Relaxed structures: Ba3Sr3Pb2O2

The amount of Ca in Ba3Sr3Pb2O2 was varied, by putting it in place of one Sr atom (12-fold site) in cells of 40 and 20 atoms. In each cell the atoms and the lattice relaxed.

Ca substituting for Sr (12-fold site) in Ba3Sr3Pb2O2 (P-4m2), 8.33% Ca, relaxed in PBE (VASP):
{"group": "Imm2", "cell": {"a": 10.759, "b": 10.794, "c": 21.474}, "sites": [["Ba", "2a", 0, 0, 0.1307], ["Ba", "2a", 0, 0, 0.6242], ["Ba", "2b", 0, 0.5, 0.129], ["Ba", "2b", 0, 0.5, 0.6223], ["Ba", "4c", 0.244, 0.5, 0.9992], ["Ba", "4c", 0.2469, 0, 0.9998], ["Ba", "8e", 0.2461, 0.251, 0.8735], ["Ca", "2b", 0, 0.5, 0.871], ["O", "4c", 0.2326, 0.5, 0.8688], ["O", "4c", 0.2472, 0, 0.8689], ["O", "4c", 0.2491, 0.5, 0.6313], ["O", "4c", 0.2498, 0.5, 0.1316], ["Pb", "4d", 0, 0.2487, 0.4986], ["Pb", "4d", 0, 0.249, 0.2513], ["Pb", "4d", 0, 0.2499, 0.0007], ["Pb", "4d", 0, 0.2504, 0.7494], ["Sr", "2a", 0, 0, 0.37], ["Sr", "2a", 0, 0, 0.871], ["Sr", "2b", 0, 0.5, 0.3716], ["Sr", "4c", 0.2388, 0.5, 0.7503], ["Sr", "4c", 0.2478, 0, 0.7503], ["Sr", "8e", 0.2498, 0.2501, 0.129]]}

Ca substituting for Sr (12-fold site) in Ba3Sr3Pb2O2 (P-4m2), 16.7% Ca, relaxed in PBE (VASP):
20
Lattice="-5.357 5.3978 0 -5.357 -5.3978 0 5.357 0 10.7238" pbc="T T T"
Ba -7.926 -2.699 0.019
Ba -2.788 -2.699 0.019
Pb -5.357 0.008 0.022
Pb 0 -0.008 0.022
Ba -8.036 0 2.713
Ba -2.679 0 2.713
Ca -5.357 -2.699 2.763
O -2.835 -2.699 2.808
Sr -5.357 2.699 2.785
O -2.522 2.699 2.808
Sr -2.828 -2.699 5.349
Pb -5.357 -0.001 5.342
Pb 0 0.001 5.342
Sr -2.529 2.699 5.349
O -2.687 -2.699 7.902
Ba 0 -2.699 7.864
O -2.67 2.699 7.902
Sr -2.679 0 7.957
Sr 2.679 0 7.957
Ba 0 2.699 8.154
